Relaxed structures: CsMg2Zn2As3

In CsMg2Zn2As3, one Cs atom in 4 was replaced by K, Sr or Ba. All runs used one cell of 32 atoms, in which the atoms and the lattice relaxed.

CsMg2Zn2As3 (P-4m2), relaxed in SOGGA11 (VASP):
{"group": "P-4m2", "cell": {"a": 4.447, "c": 11.366}, "sites": [["As", "1d", 0, 0, 0.5], ["As", "2f", 0.5, 0.5, 0.237], ["Cs", "1a", 0, 0, 0], ["Mg", "2g", 0, 0.5, 0.3573], ["Zn", "2g", 0, 0.5, 0.647]]}

CsMg2Zn2As3 (P-4m2), relaxed in r2SCAN+D4 (our DFT code):
{"group": "P-4m2", "cell": {"a": 4.288, "c": 10.698}, "sites": [["As", "1d", 0, 0, 0.5], ["As", "2f", 0.5, 0.5, 0.2173], ["Cs", "1a", 0, 0, 0], ["Mg", "2g", 0, 0.5, 0.3504], ["Zn", "2g", 0, 0.5, 0.6603]]}

K substituting for Cs in CsMg2Zn2As3 (P-4m2), 1 in 4, relaxed in r2SCAN (our DFT code):
{"group": "I-4m2", "cell": {"a": 8.593, "c": 21.327}, "sites": [["As", "2c", 0, 0.5, 0.25], ["As", "2d", 0, 0.5, 0.75], ["As", "4e", 0, 0, 0.2515], ["As", "16j", 0.2478, 0.2483, 0.8923], ["Cs", "2b", 0, 0, 0.5], ["Cs", "4f", 0, 0.5, 0.0002], ["K", "2a", 0, 0, 0], ["Mg", "8i", 0, 0.2488, 0.1755], ["Mg", "8i", 0, 0.251, 0.6739], ["Zn", "8i", 0, 0.2496, 0.8299], ["Zn", "8i", 0, 0.2515, 0.3317]]}

K substituting for Cs in CsMg2Zn2As3 (P-4m2), 1 in 4, relaxed in PBEsol (our DFT code):
{"group": "I-4m2", "cell": {"a": 8.54, "c": 20.961}, "sites": [["As", "2c", 0, 0.5, 0.25], ["As", "2d", 0, 0.5, 0.75], ["As", "4e", 0, 0, 0.2516], ["As", "16j", 0.2478, 0.2482, 0.8956], ["Cs", "2b", 0, 0, 0.5], ["Cs", "4f", 0, 0.5, 0.0002], ["K", "2a", 0, 0, 0], ["Mg", "8i", 0, 0.2487, 0.1742], ["Mg", "8i", 0, 0.2512, 0.6725], ["Zn", "8i", 0, 0.2495, 0.8307], ["Zn", "8i", 0, 0.2515, 0.3326]]}

K substituting for Cs in CsMg2Zn2As3 (P-4m2), 1 in 4, relaxed in SOGGA11 (VASP):
{"group": "I-4m2", "cell": {"a": 8.858, "c": 22.317}, "sites": [["As", "2c", 0, 0.5, 0.25], ["As", "2d", 0, 0.5, 0.75], ["As", "4e", 0, 0, 0.2519], ["As", "16j", 0.247, 0.2476, 0.8846], ["Cs", "2b", 0, 0, 0.5], ["Cs", "4f", 0, 0.5, 0.0007], ["K", "2a", 0, 0, 0], ["Mg", "8i", 0, 0.2482, 0.1784], ["Mg", "8i", 0, 0.2506, 0.6761], ["Zn", "8i", 0, 0.2496, 0.8238], ["Zn", "8i", 0, 0.2523, 0.3266]]}

K substituting for Cs in CsMg2Zn2As3 (P-4m2), 1 in 4, relaxed in r2SCAN+D4 (our DFT code):
{"group": "I-4m2", "cell": {"a": 8.558, "c": 21.18}, "sites": [["As", "2c", 0, 0.5, 0.25], ["As", "2d", 0, 0.5, 0.75], ["As", "4e", 0, 0, 0.2516], ["As", "16j", 0.2477, 0.2481, 0.8932], ["Cs", "2b", 0, 0, 0.5], ["Cs", "4f", 0, 0.5, 0.0002], ["K", "2a", 0, 0, 0], ["Mg", "8i", 0, 0.2487, 0.1752], ["Mg", "8i", 0, 0.2511, 0.6734], ["Zn", "8i", 0, 0.2495, 0.8301], ["Zn", "8i", 0, 0.2515, 0.332]]}

Sr substituting for Cs in CsMg2Zn2As3 (P-4m2), 1 in 4, relaxed in r2SCAN (our DFT code):
{"group": "I-4m2", "cell": {"a": 8.622, "c": 20.637}, "sites": [["As", "2c", 0, 0.5, 0.25], ["As", "2d", 0, 0.5, 0.75], ["As", "4e", 0, 0, 0.2572], ["As", "16j", 0.2402, 0.2424, 0.8959], ["Cs", "2b", 0, 0, 0.5], ["Cs", "4f", 0, 0.5, 0.0015], ["Mg", "8i", 0, 0.2454, 0.1776], ["Mg", "8i", 0, 0.2549, 0.6693], ["Sr", "2a", 0, 0, 0], ["Zn", "8i", 0, 0.2475, 0.8272], ["Zn", "8i", 0, 0.2562, 0.3368]]}

Sr substituting for Cs in CsMg2Zn2As3 (P-4m2), 1 in 4, relaxed in PBEsol (our DFT code):
{"group": "I-4m2", "cell": {"a": 8.567, "c": 20.291}, "sites": [["As", "2c", 0, 0.5, 0.25], ["As", "2d", 0, 0.5, 0.75], ["As", "4e", 0, 0, 0.258], ["As", "16j", 0.2398, 0.2419, 0.8993], ["Cs", "2b", 0, 0, 0.5], ["Cs", "4f", 0, 0.5, 0.0017], ["Mg", "8i", 0, 0.245, 0.1766], ["Mg", "8i", 0, 0.2556, 0.6677], ["Sr", "2a", 0, 0, 0], ["Zn", "8i", 0, 0.247, 0.8277], ["Zn", "8i", 0, 0.2565, 0.3376]]}

Sr substituting for Cs in CsMg2Zn2As3 (P-4m2), 1 in 4, relaxed in SOGGA11 (VASP):
{"group": "I-4m2", "cell": {"a": 8.859, "c": 21.137}, "sites": [["As", "2c", 0, 0.5, 0.25], ["As", "2d", 0, 0.5, 0.75], ["As", "4e", 0, 0, 0.2578], ["As", "16j", 0.2399, 0.2414, 0.8914], ["Cs", "2b", 0, 0, 0.5], ["Cs", "4f", 0, 0.5, 0.0018], ["Mg", "8i", 0, 0.2451, 0.179], ["Mg", "8i", 0, 0.2553, 0.67], ["Sr", "2a", 0, 0, 0], ["Zn", "8i", 0, 0.2466, 0.8238], ["Zn", "8i", 0, 0.2558, 0.3326]]}

Ba substituting for Cs in CsMg2Zn2As3 (P-4m2), 1 in 4, relaxed in r2SCAN (our DFT code):
{"group": "I-4m2", "cell": {"a": 8.645, "c": 20.721}, "sites": [["As", "2c", 0, 0.5, 0.25], ["As", "2d", 0, 0.5, 0.75], ["As", "4e", 0, 0, 0.2559], ["As", "16j", 0.2425, 0.2441, 0.8946], ["Ba", "2a", 0, 0, 0], ["Cs", "2b", 0, 0, 0.5], ["Cs", "4f", 0, 0.5, 0.0012], ["Mg", "8i", 0, 0.2467, 0.1774], ["Mg", "8i", 0, 0.2543, 0.6708], ["Zn", "8i", 0, 0.2462, 0.8274], ["Zn", "8i", 0, 0.2533, 0.3351]]}

Ba substituting for Cs in CsMg2Zn2As3 (P-4m2), 1 in 4, relaxed in PBEsol (our DFT code):
{"group": "I-4m2", "cell": {"a": 8.591, "c": 20.344}, "sites": [["As", "2c", 0, 0.5, 0.25], ["As", "2d", 0, 0.5, 0.75], ["As", "4e", 0, 0, 0.2565], ["As", "16j", 0.2422, 0.2437, 0.8981], ["Ba", "2a", 0, 0, 0], ["Cs", "2b", 0, 0, 0.5], ["Cs", "4f", 0, 0.5, 0.0014], ["Mg", "8i", 0, 0.2461, 0.1763], ["Mg", "8i", 0, 0.2548, 0.6691], ["Zn", "8i", 0, 0.2461, 0.8281], ["Zn", "8i", 0, 0.2539, 0.3359]]}

Ba substituting for Cs in CsMg2Zn2As3 (P-4m2), 1 in 4, relaxed in SOGGA11 (VASP):
{"group": "I-4m2", "cell": {"a": 8.879, "c": 21.308}, "sites": [["As", "2c", 0, 0.5, 0.25], ["As", "2d", 0, 0.5, 0.75], ["As", "4e", 0, 0, 0.2565], ["As", "16j", 0.2418, 0.2429, 0.8898], ["Ba", "2a", 0, 0, 0], ["Cs", "2b", 0, 0, 0.5], ["Cs", "4f", 0, 0.5, 0.0018], ["Mg", "8i", 0, 0.2463, 0.179], ["Mg", "8i", 0, 0.2547, 0.6714], ["Zn", "8i", 0, 0.2466, 0.824], ["Zn", "8i", 0, 0.2543, 0.331]]}

Ba substituting for Cs in CsMg2Zn2As3 (P-4m2), 1 in 4, relaxed in r2SCAN+D4 (our DFT code):
{"group": "I-4m2", "cell": {"a": 8.609, "c": 20.603}, "sites": [["As", "2c", 0, 0.5, 0.25], ["As", "2d", 0, 0.5, 0.75], ["As", "4e", 0, 0, 0.2559], ["As", "16j", 0.2425, 0.2442, 0.8953], ["Ba", "2a", 0, 0, 0], ["Cs", "2b", 0, 0, 0.5], ["Cs", "4f", 0, 0.5, 0.0012], ["Mg", "8i", 0, 0.2466, 0.1771], ["Mg", "8i", 0, 0.2543, 0.6705], ["Zn", "8i", 0, 0.2464, 0.8275], ["Zn", "8i", 0, 0.2535, 0.3352]]}
